Crystal record: Fe2Co5Pt3 (P3m1)

Fe2Co5Pt3 was modelled from Fe2Co5Pd3 (P3m1; itself made from Co by substitution) by replacing Pd by Pt.

VASP relaxed the cell in PBEsol, with PBE PAW potentials (Fe, Co, Pt), a 500 eV cutoff, Gaussian smearing of 0.1 eV. That geometry also served for all-electron LDA (FLEUR). A copy was also relaxed with the machine-learned potential SevenNet-0.

Computing times, on virtual CPUs of a shared server
Method | k-points | One run
PBEsol (VASP) | 15×15×2 | not given
LDA (FLEUR) | 15×15×2 | 23 min on 8 CPUs
SevenNet-0 | n/a | under 1 s on 1 CPU
One run is the wall time to compute the 10-atom cell from scratch, at fixed geometry with those k-points, plus any analysis of its bands, orbitals and charges, which differs between methods.

The density of states is a broadened average over interpolated bands, and can be 20% or more from the value at the Fermi level itself. The spins were started parallel, and another order may lie lower.

Trigonal, P3m1 (No. 156), with a = 2.614 Å, c = 20.807 Å
Fe 1b (1/3, 2/3, 0.1640), 1a (0, 0, 0.4423)
Co 1a (0, 0, 0.0715), 1a (0, 0, 0.2576), 1b (1/3, 2/3, 0.3488), 1b (1/3, 2/3, 0.5381), 1a (0, 0, 0.6284)
Pt 1b (1/3, 2/3, 0.7304), 1a (0, 0, 0.8497), 1b (1/3, 2/3, 0.9692)

Property | PBEsol | SevenNet-0 | LDA
Formation energy (eV/atom) | 0.106 | 0.110 | n/a
Spin moment per atom (μB) | 1.43 | n/a | 1.35
Volume per atom (Å³) | 12.31 | 12.89 | n/a
Density of states at E_F (states/eV per atom) | 1.15 | n/a | 1.31

It has no band gap in PBEsol, and the states at the Fermi level are mainly Co d and Fe d. Local-orbital PBE in the program CP2K has no result, as it didn't converge within the allowed steps.

At 0 K, SevenNet-0 finds a vibration that is very soft or unstable. In PBEsol it is unstable against its elements.